Relaxed structures: Hf3PtS3Se5

Biaxial strain was applied to Hf3PtS3Se5 in the (0001) plane. Positive strain is tensile. The atoms and the rest of the lattice relaxed, so that the only stress is the imposed one.

Hf3PtS3Se5 (P3m1), relaxed in r2SCAN+rVV10:
{"group": "P3m1", "cell": {"a": 3.687, "c": 23.63}, "sites": [["Hf", "1a", 0, 0, 0.0091], ["Hf", "1a", 0, 0, 0.4985], ["Hf", "1a", 0, 0, 0.7433], ["Pt", "1a", 0, 0, 0.2476], ["S", "1b", "1/3", "2/3", 0.5571], ["S", "1c", "2/3", "1/3", 0.1976], ["S", "1c", "2/3", "1/3", 0.6844], ["Se", "1b", "1/3", "2/3", 0.0762], ["Se", "1b", "1/3", "2/3", 0.3025], ["Se", "1b", "1/3", "2/3", 0.8112], ["Se", "1c", "2/3", "1/3", 0.4304], ["Se", "1c", "2/3", "1/3", 0.9419]]}

Hf3PtS3Se5 (P3m1), -2% biaxial strain in the (0001) plane, relaxed in r2SCAN+rVV10:
{"group": "P3m1", "cell": {"a": 3.613, "c": 23.942}, "sites": [["Hf", "1a", 0, 0, 0.0081], ["Hf", "1a", 0, 0, 0.4996], ["Hf", "1a", 0, 0, 0.7435], ["Pt", "1a", 0, 0, 0.2472], ["S", "1b", "1/3", "2/3", 0.5589], ["S", "1c", "2/3", "1/3", 0.1964], ["S", "1c", "2/3", "1/3", 0.684], ["Se", "1b", "1/3", "2/3", 0.0755], ["Se", "1b", "1/3", "2/3", 0.3033], ["Se", "1b", "1/3", "2/3", 0.8118], ["Se", "1c", "2/3", "1/3", 0.4312], ["Se", "1c", "2/3", "1/3", 0.9405]]}

Hf3PtS3Se5 (P3m1), -2% biaxial strain in the (0001) plane, relaxed in rVV10:
{"group": "P3m1", "cell": {"a": 3.664, "c": 23.882}, "sites": [["Hf", "1a", 0, 0, 0.0083], ["Hf", "1a", 0, 0, 0.4998], ["Hf", "1a", 0, 0, 0.7427], ["Pt", "1a", 0, 0, 0.2475], ["S", "1b", "1/3", "2/3", 0.5596], ["S", "1c", "2/3", "1/3", 0.1954], ["S", "1c", "2/3", "1/3", 0.6827], ["Se", "1b", "1/3", "2/3", 0.077], ["Se", "1b", "1/3", "2/3", 0.3053], ["Se", "1b", "1/3", "2/3", 0.8124], ["Se", "1c", "2/3", "1/3", 0.4299], ["Se", "1c", "2/3", "1/3", 0.9393]]}

Hf3PtS3Se5 (P3m1), -1% biaxial strain in the (0001) plane, relaxed in r2SCAN+rVV10:
{"group": "P3m1", "cell": {"a": 3.65, "c": 23.785}, "sites": [["Hf", "1a", 0, 0, 0.0086], ["Hf", "1a", 0, 0, 0.4991], ["Hf", "1a", 0, 0, 0.7434], ["Pt", "1a", 0, 0, 0.2474], ["S", "1b", "1/3", "2/3", 0.558], ["S", "1c", "2/3", "1/3", 0.197], ["S", "1c", "2/3", "1/3", 0.6842], ["Se", "1b", "1/3", "2/3", 0.0759], ["Se", "1b", "1/3", "2/3", 0.3029], ["Se", "1b", "1/3", "2/3", 0.8115], ["Se", "1c", "2/3", "1/3", 0.4307], ["Se", "1c", "2/3", "1/3", 0.9412]]}

Hf3PtS3Se5 (P3m1), -1% biaxial strain in the (0001) plane, relaxed in rVV10:
{"group": "P3m1", "cell": {"a": 3.701, "c": 23.707}, "sites": [["Hf", "1a", 0, 0, 0.0088], ["Hf", "1a", 0, 0, 0.4994], ["Hf", "1a", 0, 0, 0.7427], ["Pt", "1a", 0, 0, 0.2475], ["S", "1b", "1/3", "2/3", 0.5588], ["S", "1c", "2/3", "1/3", 0.1958], ["S", "1c", "2/3", "1/3", 0.683], ["Se", "1b", "1/3", "2/3", 0.0773], ["Se", "1b", "1/3", "2/3", 0.3048], ["Se", "1b", "1/3", "2/3", 0.8123], ["Se", "1c", "2/3", "1/3", 0.4296], ["Se", "1c", "2/3", "1/3", 0.94]]}

Hf3PtS3Se5 (P3m1), +1% biaxial strain in the (0001) plane, relaxed in r2SCAN+rVV10:
{"group": "P3m1", "cell": {"a": 3.724, "c": 23.467}, "sites": [["Hf", "1a", 0, 0, 0.0097], ["Hf", "1a", 0, 0, 0.498], ["Hf", "1a", 0, 0, 0.7432], ["Pt", "1a", 0, 0, 0.2477], ["S", "1b", "1/3", "2/3", 0.5562], ["S", "1c", "2/3", "1/3", 0.1982], ["S", "1c", "2/3", "1/3", 0.6847], ["Se", "1b", "1/3", "2/3", 0.0765], ["Se", "1b", "1/3", "2/3", 0.3022], ["Se", "1b", "1/3", "2/3", 0.811], ["Se", "1c", "2/3", "1/3", 0.43], ["Se", "1c", "2/3", "1/3", 0.9427]]}

Hf3PtS3Se5 (P3m1), +1% biaxial strain in the (0001) plane, relaxed in rVV10:
{"group": "P3m1", "cell": {"a": 3.776, "c": 23.366}, "sites": [["Hf", "1a", 0, 0, 0.0096], ["Hf", "1a", 0, 0, 0.4985], ["Hf", "1a", 0, 0, 0.7425], ["Pt", "1a", 0, 0, 0.2479], ["S", "1b", "1/3", "2/3", 0.5572], ["S", "1c", "2/3", "1/3", 0.1969], ["S", "1c", "2/3", "1/3", 0.6835], ["Se", "1b", "1/3", "2/3", 0.0778], ["Se", "1b", "1/3", "2/3", 0.3041], ["Se", "1b", "1/3", "2/3", 0.8118], ["Se", "1c", "2/3", "1/3", 0.4289], ["Se", "1c", "2/3", "1/3", 0.9412]]}

Hf3PtS3Se5 (P3m1), +2% biaxial strain in the (0001) plane, relaxed in r2SCAN+rVV10:
{"group": "P3m1", "cell": {"a": 3.761, "c": 23.306}, "sites": [["Hf", "1a", 0, 0, 0.0101], ["Hf", "1a", 0, 0, 0.4975], ["Hf", "1a", 0, 0, 0.7431], ["Pt", "1a", 0, 0, 0.248], ["S", "1b", "1/3", "2/3", 0.5554], ["S", "1c", "2/3", "1/3", 0.1988], ["S", "1c", "2/3", "1/3", 0.6849], ["Se", "1b", "1/3", "2/3", 0.0768], ["Se", "1b", "1/3", "2/3", 0.3019], ["Se", "1b", "1/3", "2/3", 0.8106], ["Se", "1c", "2/3", "1/3", 0.4296], ["Se", "1c", "2/3", "1/3", 0.9433]]}

Hf3PtS3Se5 (P3m1), +2% biaxial strain in the (0001) plane, relaxed in rVV10:
{"group": "P3m1", "cell": {"a": 3.813, "c": 23.196}, "sites": [["Hf", "1a", 0, 0, 0.0101], ["Hf", "1a", 0, 0, 0.4981], ["Hf", "1a", 0, 0, 0.7424], ["Pt", "1a", 0, 0, 0.2481], ["S", "1b", "1/3", "2/3", 0.5564], ["S", "1c", "2/3", "1/3", 0.1974], ["S", "1c", "2/3", "1/3", 0.6837], ["Se", "1b", "1/3", "2/3", 0.0781], ["Se", "1b", "1/3", "2/3", 0.3038], ["Se", "1b", "1/3", "2/3", 0.8115], ["Se", "1c", "2/3", "1/3", 0.4286], ["Se", "1c", "2/3", "1/3", 0.9419]]}

Hf3PtS3Se5 (P3m1), +2% biaxial strain in the (0001) plane, other dimensions held, relaxed in r2SCAN+rVV10:
{"group": "P3m1", "cell": {"a": 3.761, "c": 23.63}, "sites": [["Hf", "1a", 0, 0, 0.0101], ["Hf", "1a", 0, 0, 0.4975], ["Hf", "1a", 0, 0, 0.7433], ["Pt", "1a", 0, 0, 0.2478], ["S", "1b", "1/3", "2/3", 0.5547], ["S", "1c", "2/3", "1/3", 0.1993], ["S", "1c", "2/3", "1/3", 0.6857], ["Se", "1b", "1/3", "2/3", 0.0759], ["Se", "1b", "1/3", "2/3", 0.3011], ["Se", "1b", "1/3", "2/3", 0.81], ["Se", "1c", "2/3", "1/3", 0.4305], ["Se", "1c", "2/3", "1/3", 0.9441]]}

Hf3PtS3Se5 (P3m1), +2% biaxial strain in the (0001) plane, other dimensions held, relaxed in rVV10:
{"group": "P3m1", "cell": {"a": 3.813, "c": 23.54}, "sites": [["Hf", "1a", 0, 0, 0.01], ["Hf", "1a", 0, 0, 0.4981], ["Hf", "1a", 0, 0, 0.7426], ["Pt", "1a", 0, 0, 0.2479], ["S", "1b", "1/3", "2/3", 0.5556], ["S", "1c", "2/3", "1/3", 0.1979], ["S", "1c", "2/3", "1/3", 0.6846], ["Se", "1b", "1/3", "2/3", 0.0772], ["Se", "1b", "1/3", "2/3", 0.303], ["Se", "1b", "1/3", "2/3", 0.8108], ["Se", "1c", "2/3", "1/3", 0.4295], ["Se", "1c", "2/3", "1/3", 0.9427]]}
